ZrTiWTe6 (P-31m)

This crystal was built from ZrTi2Te6 (P-31m) by replacing 50% of the Ti by W in an ordered pattern, then rearranging the W and Zr atoms into a pattern of space group P-31m.

Method
r2SCAN+rVV10: meta-GGA DFT (VASP), gave the structure
HSE06: hybrid DFT (VASP), at the r2SCAN+rVV10 geometry
rev-vdW-DF2: plane-wave DFT (VASP), relaxed for itself
mTASK: meta-GGA DFT (VASP), at the r2SCAN+rVV10 geometry

Computing times, on virtual CPUs of a shared AMD EPYC server
Method | k-points | One run
r2SCAN+rVV10 (VASP) | 6×6×3 | 5.2 min on 16 CPUs
rev-vdW-DF2 (VASP) | 6×6×3 | 2.4 min on 12 CPUs
mTASK (VASP) | 6×6×3 | 16 min on 8 CPUs
HSE06 (VASP) | 6×6×4 | 65 min on 16 CPUs
One run is the wall time to compute the 18-atom cell from scratch, at fixed geometry with those k-points, plus any analysis of its bands, orbitals and charges, which differs between methods. HSE06 (VASP) takes its exact exchange from every second k-point along each axis.

A machine-learned potential finds that this structure, once disturbed, distorts and gains at least 32 meV per atom. HSE06 tends to make a metal's bands too wide and its moments too large, so a GGA is often nearer to measurement. mTASK is a more strongly nonlocal form of the meta-GGA TASK, made for the gaps of low-dimensional materials. The density of states is a broadened average over interpolated bands, and can be 20% or more from the value at the Fermi level itself.

Structure
data_ZrTiWTe6
_symmetry_space_group_name_H-M 'P-31m'
_symmetry_Int_Tables_number 162
_cell_length_a 6.533
_cell_length_b 6.533
_cell_length_c 13.576
_cell_angle_alpha 90
_cell_angle_beta 90
_cell_angle_gamma 120
loop_
_atom_site_label
_atom_site_fract_x
_atom_site_fract_y
_atom_site_fract_z
W1 0.3333 0.6667 0
Zr1 0.3333 0.6667 0.5
Ti1 0 0 0
Ti2 0 0 0.5
Te1 0 0.334 0.1259
Te2 0 0.3231 0.6341

Properties
Property | r2SCAN+rVV10 | HSE06 | rev-vdW-DF2 | mTASK
Formation energy (eV/atom) | −0.552 | n/a | −0.465 | n/a
Volume per atom (Å³) | 27.87 | n/a | 26.99 | n/a
Density of states within 0.4 eV of E_F (states/eV per atom) | 0.48 | 0.33 | 0.55 | 0.38

It has no band gap in r2SCAN+rVV10, and the states at the Fermi level are mainly W d, Ti d and Te p. It has none in HSE06 either.